Zr3CN2 (P-6m2)

The starting structure is that of ZrN (P-3m1), with 1/3 of the N replaced by C in one ordered arrangement.

How was it computed?
We optimised the atoms and lattice with plane-wave r2SCAN in VASP, keeping the symmetry. For comparison we relaxed it with the machine-learned potential PET-OMat-S.

Computing times, on virtual CPUs of a shared Intel Xeon server
Method | k-points | One run
r2SCAN (VASP) | 12×12×2 | not given
r2SCAN (GPAW) | 12×12×2 | 10 min on 8 CPUs
SCAN (VASP) | 12×12×2 | not given
PET-OMat-S | n/a | under 1 s on 1 CPU
One run is the wall time to compute the 12-atom cell from scratch, at fixed geometry with those k-points, plus any analysis of its bands, orbitals and charges, which differs between methods.

The formation energy's elemental references include diamond-cubic C. The density of states is a broadened average over interpolated bands, and can be 20% or more from the value at the Fermi level itself.

Where are the atoms?
Hexagonal, P-6m2 (No. 187), with a = 3.221 Å, c = 16.592 Å
C 2g (0, 0, 0.0859)
N 2g (0, 0, 0.4180), 2g (0, 0, 0.2549)
Zr 2i (2/3, 1/3, 0.1649), 2h (1/3, 2/3, 0.3340), 1c (1/3, 2/3, 0), 1f (2/3, 1/3, 1/2)

What does the calculation predict?
Property | r2SCAN | PET-OMat-S
Formation energy (eV/atom) | −1.583 | −1.419
Bulk modulus (GPa) | n/a | 223
Density of states within 0.4 eV of E_F (states/eV per atom) | 0.25 | n/a

What is known of its stability?
At 0 K, PET-OMat-S finds no imaginary vibration in a supercell of 48 atoms.